Relaxed structures: GeSi13

One point defect at a time was put into GeSi13: Si vacancy (site 2 of 13); Si vacancy (site 3 of 13). The perfect cell has 42 atoms. Its lattice was held, and the atoms relaxed.

A neutral Si vacancy (site 2 of 13) in GeSi13 (R3m), 42-atom cell, spin-polarized, relaxed in PBE (VASP):
41
Lattice="0 6.721 0 5.8205 -3.3605 0 -1.9402 -1.1202 -22.1601" pbc="T T T"
Si -1.598 3.164 -21.768
Si 0.175 -0.139 -21.413
Si 2.148 3.28 -21.411
Si 2.218 0.96 -20.853
Si -1.726 1.046 -20.66
Si 0.172 4.334 -20.66
Si 2.112 1.02 -18.405
Si 4.013 -2.293 -18.286
Si 0.111 4.393 -18.285
Si 2.056 -1.184 -17.517
Si 0.158 2.149 -17.529
Si 3.992 2.172 -17.517
Si 2 -1.154 -15.123
Si 0.082 2.193 -15.13
Si 3.936 2.205 -15.123
Si 0.053 -0.037 -14.316
Si 3.944 -0.037 -14.335
Si 1.995 3.332 -14.308
Si -0.006 -0.002 -11.933
Si 3.881 -0.001 -11.945
Si 1.933 3.366 -11.92
Ge 3.872 -2.231 -11.072
Ge 1.93 1.12 -11.079
Ge -0.021 4.489 -11.058
Si 3.81 -2.193 -8.624
Si 1.864 1.155 -8.628
Si -0.093 4.531 -8.599
Si 1.86 -1.086 -7.822
Si -0.07 2.288 -7.822
Si 3.764 2.305 -7.801
Si 1.783 -1.055 -5.429
Si -0.136 2.34 -5.428
Si 3.668 2.36 -5.395
Si -0.162 0.072 -4.68
Si 3.734 0.099 -4.682
Si 1.708 3.492 -4.454
Si -0.197 -0.068 -2.337
Si 3.837 0.202 -2.339
Si 1.628 3.54 -1.94
Si 3.808 -2.105 -1.574
Si 1.785 1.113 -1.576

A neutral Si vacancy (site 3 of 13) in GeSi13 (R3m), 42-atom cell, spin-polarized, relaxed in PBE (VASP):
41
Lattice="0 6.721 0 5.8205 -3.3605 0 -1.9402 -1.1202 -22.1601" pbc="T T T"
Si 1.926 -3.272 -21.429
Si -0.005 0.138 -21.449
Si 3.884 0.091 -21.429
Si 3.867 -2.151 -20.623
Si 1.941 1.208 -20.618
Si -0.005 4.591 -20.646
Si 3.87 -2.215 -18.232
Si 1.938 1.142 -18.225
Si -0.005 4.516 -18.246
Si 1.933 -1.107 -17.416
Si -0.008 2.263 -17.44
Si 3.877 2.258 -17.427
Si 1.933 -1.178 -15.019
Si -0.01 2.195 -15.045
Si 3.878 2.192 -15.036
Si -0.004 -0.05 -14.23
Si 3.872 -0.053 -14.229
Si 1.933 3.282 -14.222
Si -0.002 -0.115 -11.843
Si 3.868 -0.116 -11.842
Si 1.933 3.19 -11.831
Ge 3.852 -2.368 -11.018
Ge 0.013 4.354 -11.02
Ge 1.933 0.935 -10.891
Si 3.83 -2.46 -8.586
Si 0.035 4.261 -8.587
Si 1.933 0.803 -8.379
Si -0.043 2.024 -7.835
Si 3.909 2.024 -7.834
Si 1.932 -1.515 -7.479
Si -0.092 2.374 -5.511
Si 3.96 2.374 -5.51
Si 1.933 3.723 -5.147
Si 0.156 0.14 -4.75
Si 3.711 0.139 -4.75
Si 1.935 3.631 -2.634
Si 0.011 0.18 -2.407
Si 3.86 0.18 -2.407
Si 3.855 -2.069 -1.661
Si 1.935 1.367 -1.693
Si 0.015 4.653 -1.66
